Relaxed structures: Zr2GaB

In Zr2GaB, every Ga atom was replaced by Al, In, Sn or Pb. Each began in the structure of Zr2GaB, and the atoms and the lattice relaxed within its symmetry.

Zr2GaB (R-3m), relaxed in PBEsol+SOC (our DFT code):
{"group": "R-3m", "cell": {"a": 3.433, "c": 20.201}, "sites": [["B", "3b", 0, 0, 0.5], ["Ga", "3a", 0, 0, 0], ["Zr", "6c", 0, 0, 0.2321]]}

Zr2GaB (R-3m), relaxed in r2SCAN+rVV10 (our DFT code):
{"group": "R-3m", "cell": {"a": 3.465, "c": 20.266}, "sites": [["B", "3b", 0, 0, 0.5], ["Ga", "3a", 0, 0, 0], ["Zr", "6c", 0, 0, 0.2323]]}

Zr2AlB (R-3m), relaxed in PBEsol (GPAW):
{"group": "R-3m", "cell": {"a": 3.379, "c": 21.564}, "sites": [["Al", "3a", 0, 0, 0], ["B", "3b", 0, 0, 0.5], ["Zr", "6c", 0, 0, 0.228]]}

Zr2AlB (R-3m), relaxed in PBEsol+SOC (our DFT code):
{"group": "R-3m", "cell": {"a": 3.382, "c": 21.56}, "sites": [["Al", "3a", 0, 0, 0], ["B", "3b", 0, 0, 0.5], ["Zr", "6c", 0, 0, 0.2281]]}

Zr2AlB (R-3m), relaxed in r2SCAN+rVV10 (our DFT code):
{"group": "R-3m", "cell": {"a": 3.41, "c": 21.704}, "sites": [["Al", "3a", 0, 0, 0], ["B", "3b", 0, 0, 0.5], ["Zr", "6c", 0, 0, 0.228]]}

Zr2InB (R-3m), relaxed in PBEsol (GPAW):
{"group": "R-3m", "cell": {"a": 3.41, "c": 22.558}, "sites": [["B", "3b", 0, 0, 0.5], ["In", "3a", 0, 0, 0], ["Zr", "6c", 0, 0, 0.2241]]}

Zr2InB (R-3m), relaxed in PBEsol+SOC (our DFT code):
{"group": "R-3m", "cell": {"a": 3.414, "c": 22.6}, "sites": [["B", "3b", 0, 0, 0.5], ["In", "3a", 0, 0, 0], ["Zr", "6c", 0, 0, 0.224]]}

Zr2InB (R-3m), relaxed in r2SCAN+rVV10 (our DFT code):
{"group": "R-3m", "cell": {"a": 3.443, "c": 22.739}, "sites": [["B", "3b", 0, 0, 0.5], ["In", "3a", 0, 0, 0], ["Zr", "6c", 0, 0, 0.2239]]}

Zr2SnB (R-3m), relaxed in PBEsol (GPAW):
{"group": "R-3m", "cell": {"a": 3.435, "c": 22.058}, "sites": [["B", "3b", 0, 0, 0.5], ["Sn", "3a", 0, 0, 0], ["Zr", "6c", 0, 0, 0.225]]}

Zr2SnB (R-3m), relaxed in PBEsol+SOC (our DFT code):
{"group": "R-3m", "cell": {"a": 3.44, "c": 22.077}, "sites": [["B", "3b", 0, 0, 0.5], ["Sn", "3a", 0, 0, 0], ["Zr", "6c", 0, 0, 0.2249]]}

Zr2SnB (R-3m), relaxed in r2SCAN+rVV10 (our DFT code):
{"group": "R-3m", "cell": {"a": 3.469, "c": 22.174}, "sites": [["B", "3b", 0, 0, 0.5], ["Sn", "3a", 0, 0, 0], ["Zr", "6c", 0, 0, 0.2249]]}

Zr2PbB (R-3m), relaxed in PBEsol (GPAW):
{"group": "R-3m", "cell": {"a": 3.457, "c": 22.396}, "sites": [["B", "3b", 0, 0, 0.5], ["Pb", "3a", 0, 0, 0], ["Zr", "6c", 0, 0, 0.2233]]}

Zr2PbB (R-3m), relaxed in PBEsol+SOC (our DFT code):
{"group": "R-3m", "cell": {"a": 3.464, "c": 22.31}, "sites": [["B", "3b", 0, 0, 0.5], ["Pb", "3a", 0, 0, 0], ["Zr", "6c", 0, 0, 0.2235]]}

Zr2PbB (R-3m), relaxed in r2SCAN+rVV10 (our DFT code):
{"group": "R-3m", "cell": {"a": 3.49, "c": 22.502}, "sites": [["B", "3b", 0, 0, 0.5], ["Pb", "3a", 0, 0, 0], ["Zr", "6c", 0, 0, 0.2233]]}

Zr2PbB (R-3m), held on the lattice of Zr2GaB, relaxed in r2SCAN (our DFT code):
{"group": "R-3m", "cell": {"a": 3.47, "c": 20.372}, "sites": [["B", "3b", 0, 0, 0.5], ["Pb", "3a", 0, 0, 0], ["Zr", "6c", 0, 0, 0.2266]]}

Zr2PbB (R-3m), held on the lattice of Zr2GaB, relaxed in PBEsol (GPAW):
{"group": "R-3m", "cell": {"a": 3.43, "c": 20.192}, "sites": [["B", "3b", 0, 0, 0.5], ["Pb", "3a", 0, 0, 0], ["Zr", "6c", 0, 0, 0.2267]]}

Zr2PbB (R-3m), held on the lattice of Zr2GaB, relaxed in PBEsol+SOC (our DFT code):
{"group": "R-3m", "cell": {"a": 3.433, "c": 20.201}, "sites": [["B", "3b", 0, 0, 0.5], ["Pb", "3a", 0, 0, 0], ["Zr", "6c", 0, 0, 0.2268]]}

Zr2PbB (R-3m), held on the lattice of Zr2GaB, relaxed in r2SCAN+rVV10 (our DFT code):
{"group": "R-3m", "cell": {"a": 3.465, "c": 20.264}, "sites": [["B", "3b", 0, 0, 0.5], ["Pb", "3a", 0, 0, 0], ["Zr", "6c", 0, 0, 0.2268]]}
